Relaxed structures: SnGe

In SnGe, every Sn atom was replaced by Si, Ta, Pt or Pb. Each began in the structure of SnGe, and the atoms and the lattice relaxed within its symmetry.

PtGe (R-3m), unstable to distortion according to a learned potential, relaxed in PBE (VASP):
{"group": "R-3m", "cell": {"a": 4.358, "c": 16.368}, "sites": [["Ge", "6c", 0, 0, 0.1885], ["Pt", "6c", 0, 0, 0.3346]]}

PbGe (R-3m), unstable to distortion according to a learned potential, relaxed in PBE (VASP):
{"group": "R-3m", "cell": {"a": 3.803, "c": 28.906}, "sites": [["Ge", "6c", 0, 0, 0.1846], ["Pb", "6c", 0, 0, 0.2845]]}

PtGe (R-3m), held on the lattice of SnGe, relaxed in PBE (VASP):
{"group": "R-3m", "cell": {"a": 4.387, "c": 21.848}, "sites": [["Ge", "6c", 0, 0, 0.2023], ["Pt", "6c", 0, 0, 0.3124]]}
